Relaxed structures: GaAlN2

The amount of Pb in GaAlN2 was varied, by putting it in place of one Ga atom (site 1 of 2) in cells of 32 and 16 atoms. In each cell the atoms and the lattice relaxed.

Pb substituting for Ga (site 1 of 2) in GaAlN2 (P3m1), 12.5% Pb, relaxed in PBEsol (VASP):
{"group": "P3m1", "cell": {"a": 6.358, "c": 10.345}, "sites": [["Al", "1a", 0, 0, 0.0005], ["Al", "1c", "2/3", "1/3", 0.7534], ["Al", "3d", 0.1687, 0.3374, 0.7606], ["Al", "3d", 0.5012, 0.0024, 0.9962], ["Ga", "1c", "2/3", "1/3", 0.2482], ["Ga", "3d", 0.0016, 0.5008, 0.5039], ["Ga", "3d", 0.1706, 0.3412, 0.2388], ["N", "1a", 0, 0, 0.2718], ["N", "1a", 0, 0, 0.8129], ["N", "1c", "2/3", "1/3", 0.0574], ["N", "1c", "2/3", "1/3", 0.5664], ["N", "3d", 0.0018, 0.5009, 0.3113], ["N", "3d", 0.1693, 0.3387, 0.0491], ["N", "3d", 0.1817, 0.3634, 0.5784], ["N", "3d", 0.5024, 0.0047, 0.8137], ["Pb", "1a", 0, 0, 0.4936]]}

Pb substituting for Ga (site 1 of 2) in GaAlN2 (P3m1), 25% Pb, spin-polarized, relaxed in PBEsol (VASP) (doubtful):
16
Lattice="1.5948 -2.7622 0 -3.1896 0 0 0 0 -21.278" pbc="T T T"
Al 0 -1.841 -20.974
N 0 -1.841 -19.07
Al 0 0 -18.513
N 0 0 -16.607
Ga 0 -1.841 -15.981
N 0 -1.841 -14.014
Ga 0 0 -13.394
N 0 0 -11.422
Al 0 -1.841 -10.872
N 0 -1.841 -8.968
Al 0 0 -8.416
N 0 0 -6.528
Pb 0 -1.841 -5.325
N 0 -1.841 -2.785
Ga 0 0 -2.221
N 0 0 -0.24
